Crystal record: K3H2F (P-3m1)

K3H2F was derived from Cs3H2F (P-3m1) by replacing Cs by K.

Method
Structure relaxed by r2SCAN in our DFT code. Also run on that structure: the hybrid HSE06 (our DFT code). Relaxed separately: PBEsol (Quantum ESPRESSO) and r2SCAN+D3(BJ)+SOC (our DFT code).

Computing times, on virtual CPUs of a shared AMD EPYC server
Method | k-points | One run
r2SCAN (our DFT code) | 7×7×3 | 16 s on 1 CPU
PBEsol (Quantum ESPRESSO) | 7×7×3 | not given
TASK (VASP) | 7×7×3 | not given
r2SCAN+D3(BJ)+SOC (our DFT code) | 7×7×3 | 21 s on 1 CPU
HSE06 (our DFT code) | 4×4×2 | 18 s on 1 CPU
PBE0 (our DFT code) | 4×4×2 | 20 s on 1 CPU
HSE06+BSE (VASP) | 11×11×4 | not given
One run is the wall time to compute the 6-atom cell from scratch, at fixed geometry with those k-points, plus any analysis of its bands, orbitals and charges, which differs between methods. The time of a method with +BSE in its name includes its semilocal bands and screening, but not the run whose gap it borrows.

Properties
Property | Method and value
Band gap (eV) | r2SCAN gives 3.99, HSE06 gives 4.66, PBEsol gives 3.41, r2SCAN+D3(BJ)+SOC gives 4.04
Formation energy (eV/atom) | r2SCAN gives −1.165, PBEsol gives −1.057, r2SCAN+D3(BJ)+SOC gives −1.205
Volume per atom (Å³) | r2SCAN gives 21.04, PBEsol gives 20.38, r2SCAN+D3(BJ)+SOC gives 20.51
Mean static permittivity | r2SCAN gives 6.5, PBEsol gives 7.0
Bulk modulus (GPa) | PBEsol gives 20
Harmonic-mean electron mass (m_e) | r2SCAN gives 0.565, PBEsol gives 0.550, r2SCAN+D3(BJ)+SOC gives 0.566
Long-wavelength refractive index | r2SCAN gives 1.53, PBEsol gives 1.60
Shear modulus (GPa) | PBEsol gives 13

In r2SCAN the gap is indirect; the valence edge is mainly H s; the conduction edge is mainly K s. TASK in the program VASP disagrees on the band gap, giving 6.70 eV. Excitons were added by the Bethe-Salpeter equation (HSE06+BSE, in VASP), on PBEsol bands moved rigidly to the gap of HSE06. In tests, such excitons' binding energies lay up to 35% above those of published calculations. The ions are held still. In a polar crystal their screening weakens the real binding, at times severalfold if it is well under 1 eV. The equation's k-mesh and limited bands can put its refractive index 5% off, or 10% near the absorption edge. HSE06's gap is often 1 to 3 eV too narrow in a wide-gap crystal, and about 1 eV in a thin film, which puts the excitons too low by as much, and an index up to 15% too high. In HSE06+BSE, the lowest direct exciton's binding energy is 1.33 eV, the lowest bright exciton's energy is 3.79 eV and the mean refractive index at 589 nm is 1.80. The binding energy counts from the smallest direct gap, and that exciton is bright.

Stability
At 0 K, r2SCAN finds no imaginary vibration at the zone centre.

Structure
data_K3H2F
_symmetry_space_group_name_H-M 'P-3m1'
_symmetry_Int_Tables_number 164
_cell_length_a 3.904
_cell_length_b 3.904
_cell_length_c 9.565
_cell_angle_alpha 90
_cell_angle_beta 90
_cell_angle_gamma 120
loop_
_atom_site_label
_atom_site_fract_x
_atom_site_fract_y
_atom_site_fract_z
H1 0.6667 0.3333 0.1729
F1 0 0 0.5
K1 0 0 0
K2 0.3333 0.6667 0.345